Relaxed structures: PtCu

Hydrostatic pressure was applied to PtCu. The atoms and the lattice relaxed at each pressure.

PtCu (R-3m), at 5 GPa, relaxed in PBEsol (our DFT code):
{"group": "R-3m", "cell": {"a": 2.687, "c": 12.595}, "sites": [["Cu", "3a", 0, 0, 0], ["Pt", "3b", 0, 0, 0.5]]}

PtCu (R-3m), at 5 GPa, relaxed in r2SCAN (our DFT code):
{"group": "R-3m", "cell": {"a": 2.703, "c": 12.641}, "sites": [["Cu", "3a", 0, 0, 0], ["Pt", "3b", 0, 0, 0.5]]}

PtCu (R-3m), at 5 GPa, relaxed in PBE (SIESTA):
{"group": "R-3m", "cell": {"a": 2.717, "c": 12.83}, "sites": [["Cu", "3a", 0, 0, 0], ["Pt", "3b", 0, 0, 0.5]]}

PtCu (R-3m), at 10 GPa, relaxed in PBEsol (our DFT code):
{"group": "R-3m", "cell": {"a": 2.672, "c": 12.506}, "sites": [["Cu", "3a", 0, 0, 0], ["Pt", "3b", 0, 0, 0.5]]}

PtCu (R-3m), at 10 GPa, relaxed in r2SCAN (our DFT code):
{"group": "R-3m", "cell": {"a": 2.686, "c": 12.548}, "sites": [["Cu", "3a", 0, 0, 0], ["Pt", "3b", 0, 0, 0.5]]}

PtCu (R-3m), at 10 GPa, relaxed in PBE (SIESTA):
{"group": "R-3m", "cell": {"a": 2.697, "c": 12.722}, "sites": [["Cu", "3a", 0, 0, 0], ["Pt", "3b", 0, 0, 0.5]]}

PtCu (R-3m), at 15 GPa, relaxed in PBEsol (our DFT code):
{"group": "R-3m", "cell": {"a": 2.657, "c": 12.426}, "sites": [["Cu", "3a", 0, 0, 0], ["Pt", "3b", 0, 0, 0.5]]}

PtCu (R-3m), at 15 GPa, relaxed in r2SCAN (our DFT code):
{"group": "R-3m", "cell": {"a": 2.671, "c": 12.464}, "sites": [["Cu", "3a", 0, 0, 0], ["Pt", "3b", 0, 0, 0.5]]}

PtCu (R-3m), at 15 GPa, relaxed in PBE (SIESTA):
{"group": "R-3m", "cell": {"a": 2.683, "c": 12.624}, "sites": [["Cu", "3a", 0, 0, 0], ["Pt", "3b", 0, 0, 0.5]]}

PtCu (R-3m), at 20 GPa, relaxed in PBEsol (our DFT code):
{"group": "R-3m", "cell": {"a": 2.644, "c": 12.352}, "sites": [["Cu", "3a", 0, 0, 0], ["Pt", "3b", 0, 0, 0.5]]}

PtCu (R-3m), at 20 GPa, relaxed in r2SCAN (our DFT code):
{"group": "R-3m", "cell": {"a": 2.658, "c": 12.387}, "sites": [["Cu", "3a", 0, 0, 0], ["Pt", "3b", 0, 0, 0.5]]}

PtCu (R-3m), at 20 GPa, relaxed in PBE (SIESTA):
{"group": "R-3m", "cell": {"a": 2.669, "c": 12.553}, "sites": [["Cu", "3a", 0, 0, 0], ["Pt", "3b", 0, 0, 0.5]]}
